Relaxed structures: W2S3Se

A uniaxial stress strained W2S3Se along [001]. Positive strain is tensile. Indices refer to the conventional cell of the ordered crystal (Pmm2). On the hexagonal axes of the simpler crystal in which S and Se aren't told apart, [001] is of the type <10-10>. The atoms and the rest of the lattice relaxed, so that the only stress is the imposed one.

W2S3Se (Pmm2), -1% uniaxial strain along [001], relaxed in PBE+D3(BJ):
{"group": "Pmm2", "cell": {"a": 3.191, "b": 12.359, "c": 5.457}, "sites": [["S", "2g", 0, 0.1271, 0.6685], ["S", "2h", 0.5, 0.1268, 0.1676], ["S", "2h", 0.5, 0.3725, 0.8315], ["Se", "2g", 0, 0.361, 0.3325], ["W", "1a", 0, 0, 0.3342], ["W", "1b", 0, 0.5, 0.6707], ["W", "1c", 0.5, 0, 0.8336], ["W", "1d", 0.5, 0.5, 0.1615]]}

W2S3Se (Pmm2), +1% uniaxial strain along [001], relaxed in PBE+D3(BJ):
{"group": "Pmm2", "cell": {"a": 3.179, "b": 12.323, "c": 5.567}, "sites": [["S", "2g", 0, 0.1267, 0.6665], ["S", "2h", 0.5, 0.1264, 0.1656], ["S", "2h", 0.5, 0.3726, 0.8334], ["Se", "2g", 0, 0.3617, 0.3345], ["W", "1a", 0, 0, 0.3337], ["W", "1b", 0, 0.5, 0.672], ["W", "1c", 0.5, 0, 0.8331], ["W", "1d", 0.5, 0.5, 0.161]]}

W2S3Se (Pmm2), +2% uniaxial strain along [001], relaxed in PBE+D3(BJ):
{"group": "Pmm2", "cell": {"a": 3.173, "b": 12.304, "c": 5.622}, "sites": [["S", "2g", 0, 0.1266, 0.6656], ["S", "2h", 0.5, 0.1263, 0.1647], ["S", "2h", 0.5, 0.3727, 0.8343], ["Se", "2g", 0, 0.362, 0.3355], ["W", "1a", 0, 0, 0.3334], ["W", "1b", 0, 0.5, 0.6726], ["W", "1c", 0.5, 0, 0.8328], ["W", "1d", 0.5, 0.5, 0.1608]]}

W2S3Se (Pmm2), +2% uniaxial strain along [001], other dimensions held, relaxed in PBE+D3(BJ):
{"group": "Pmm2", "cell": {"a": 3.185, "b": 12.341, "c": 5.622}, "sites": [["S", "2g", 0, 0.1261, 0.6659], ["S", "2h", 0.5, 0.1258, 0.1651], ["S", "2h", 0.5, 0.3732, 0.834], ["Se", "2g", 0, 0.3626, 0.3352], ["W", "1a", 0, 0, 0.3335], ["W", "1b", 0, 0.5, 0.6725], ["W", "1c", 0.5, 0, 0.833], ["W", "1d", 0.5, 0.5, 0.1607]]}
